Relaxed structures: HfZrAl

One point defect at a time was put into HfZrAl: Zr vacancy; Hf-on-Zr antisite. The perfect cell has 24 atoms. Its lattice was held, and the atoms relaxed.

HfZrAl (Ima2), relaxed in LDA (VASP):
{"group": "Ima2", "cell": {"a": 5.19, "b": 6.721, "c": 6.726}, "sites": [["Al", "4a", 0, 0, 0.7503], ["Hf", "4b", 0.25, 0.6497, 0.5992], ["Zr", "4b", 0.25, 0.1513, 0.4005]]}

A neutral Zr vacancy in HfZrAl (Ima2), 24-atom cell, relaxed in LDA (VASP):
23
Lattice="-5.1903 -6.7208 0 -5.1903 6.7208 0 -5.1903 0 -6.7255" pbc="T T T"
Zr -11.583 -4.325 -6.016
Zr -9.083 -2.303 -6.019
Zr -11.773 2.396 -6.016
Zr -9.083 4.395 -5.953
Al -10.367 0.079 -5.219
Al -7.799 0.079 -5.219
Al -12.985 0.023 -4.767
Al -5.181 0.023 -4.767
Hf -9.083 -4.316 -4.003
Hf -11.556 -2.291 -3.982
Hf -6.609 -2.291 -3.982
Hf -9.083 2.449 -4.007
Zr -9.083 -1.11 -2.766
Zr -11.361 1.087 -2.67
Zr -6.805 1.087 -2.67
Hf -3.893 -0.077 -1.776
Al -5.18 -3.081 -1.675
Al -7.796 3.64 -1.675
Al -7.798 -3.534 -1.619
Al -5.178 3.187 -1.619
Hf -6.796 -1.011 -0.568
Hf -6.18 5.71 -0.568
Hf -9.083 1.201 -0.454

A neutral Hf-on-Zr antisite in HfZrAl (Ima2), 24-atom cell, relaxed in LDA (VASP):
24
Lattice="-5.1903 -6.7208 0 -5.1903 6.7208 0 -5.1903 0 -6.7255" pbc="T T T"
Zr -9.083 -2.342 -6.059
Zr -11.683 2.343 -6.057
Zr -6.483 2.343 -6.057
Zr -9.083 4.376 -6.054
Al -12.976 -0.007 -5.045
Al -10.381 0.003 -5.041
Al -7.785 0.003 -5.041
Al -5.19 -0.007 -5.045
Hf -9.083 -4.369 -4.029
Hf -6.489 -2.353 -4.028
Hf -9.083 2.358 -4.031
Hf -6.487 4.368 -4.028
Zr -6.504 -5.709 -2.691
Zr -9.083 -1.015 -2.691
Hf -3.893 -1.027 -2.703
Zr -6.472 1.012 -2.691
Al -7.785 -3.356 -1.68
Al -5.19 -3.361 -1.689
Al -7.786 3.36 -1.689
Al -5.191 3.365 -1.68
Hf -6.47 -1.002 -0.674
Hf -1.315 -1.002 -0.674
Hf -9.083 1.007 -0.665
Hf -3.893 1.012 -0.661
